Relaxed structures: ScP

Hydrostatic pressure was applied to ScP. The atoms and the lattice relaxed at each pressure.

ScP (Fm-3m), at 4 GPa, relaxed in PBEsol (our DFT code):
{"group": "Fm-3m", "cell": {"a": 5.187}, "sites": [["P", "4b", 0, 0, 0.5], ["Sc", "4a", 0, 0, 0]]}

ScP (Fm-3m), at 4 GPa, relaxed in PBE (VASP):
{"group": "Fm-3m", "cell": {"a": 5.248}, "sites": [["P", "4b", 0, 0, 0.5], ["Sc", "4a", 0, 0, 0]]}

ScP (Fm-3m), at 4 GPa, relaxed in r2SCAN (our DFT code):
{"group": "Fm-3m", "cell": {"a": 5.254}, "sites": [["P", "4b", 0, 0, 0.5], ["Sc", "4a", 0, 0, 0]]}

ScP (Fm-3m), at 8 GPa, relaxed in PBEsol (our DFT code):
{"group": "Fm-3m", "cell": {"a": 5.133}, "sites": [["P", "4b", 0, 0, 0.5], ["Sc", "4a", 0, 0, 0]]}

ScP (Fm-3m), at 8 GPa, relaxed in PBE (VASP):
{"group": "Fm-3m", "cell": {"a": 5.19}, "sites": [["P", "4b", 0, 0, 0.5], ["Sc", "4a", 0, 0, 0]]}

ScP (Fm-3m), at 8 GPa, relaxed in r2SCAN (our DFT code):
{"group": "Fm-3m", "cell": {"a": 5.198}, "sites": [["P", "4b", 0, 0, 0.5], ["Sc", "4a", 0, 0, 0]]}

ScP (Fm-3m), at 16 GPa, relaxed in PBEsol (our DFT code):
{"group": "Fm-3m", "cell": {"a": 5.04}, "sites": [["P", "4b", 0, 0, 0.5], ["Sc", "4a", 0, 0, 0]]}

ScP (Fm-3m), at 16 GPa, relaxed in PBE (VASP):
{"group": "Fm-3m", "cell": {"a": 5.092}, "sites": [["P", "4b", 0, 0, 0.5], ["Sc", "4a", 0, 0, 0]]}

ScP (Fm-3m), at 16 GPa, relaxed in r2SCAN (our DFT code):
{"group": "Fm-3m", "cell": {"a": 5.102}, "sites": [["P", "4b", 0, 0, 0.5], ["Sc", "4a", 0, 0, 0]]}
